Te2As2S (C2/m)

The starting structure is that of As2Te3 (C2/m), with 1/3 of the Te replaced by S in one ordered arrangement.

VASP relaxed the cell in PBE, with PBE PAW potentials (S, As, Te), a 370 eV cutoff, Gaussian smearing of 0.02 eV. That geometry also served for the hybrid HSE06@PBE (GPAW). A copy was also relaxed with the machine-learned potential PET-OMat-S+D3(BJ).

Computing times, on virtual CPUs of a shared server
Method | k-points | One run
PBE (VASP) | 7×7×3 | not given
HSE06@PBE (GPAW) | 4×4×2 | 3.9 min on 4 CPUs
PET-OMat-S+D3(BJ) | n/a | under 1 s on 1 CPU
One run is the wall time to compute the 10-atom cell from scratch, at fixed geometry with those k-points, plus any analysis of its bands, orbitals and charges, which differs between methods.

Spin-orbit coupling is left out of the properties listed below, though the crystal holds Te. The formation energy's elemental references include the S8 molecule.

Property | PBE | HSE06@PBE | PET-OMat-S+D3(BJ)
Band gap (eV) | 0.14 | 0.58 | n/a
Formation energy (eV/atom) | −0.001 | n/a | −0.044
Volume per atom (Å³) | 29.11 | n/a | 25.04
Highest TO phonon at Γ (cm⁻¹) | 255 | n/a | 254

At 0 K, PBE finds it unstable, with imaginary vibration at the zone centre (down to 122i cm⁻¹).

The crystal is monoclinic (C2/m). Its primitive cell in extended XYZ format, in Å:
10
Lattice="7.396 -1.951 -0.0469 7.396 1.951 -0.0469 -0.819 0 10.0908" pbc="T T T"
S 0.78 0 3.001
S 13.193 0 6.996
As 8.956 0 4.271
As 5.017 0 5.726
As 2.956 0 1.443
As 11.017 0 8.554
Te 11.471 0 3.363
Te 2.502 0 6.634
Te 5.488 0 0.231
Te 8.485 0 9.766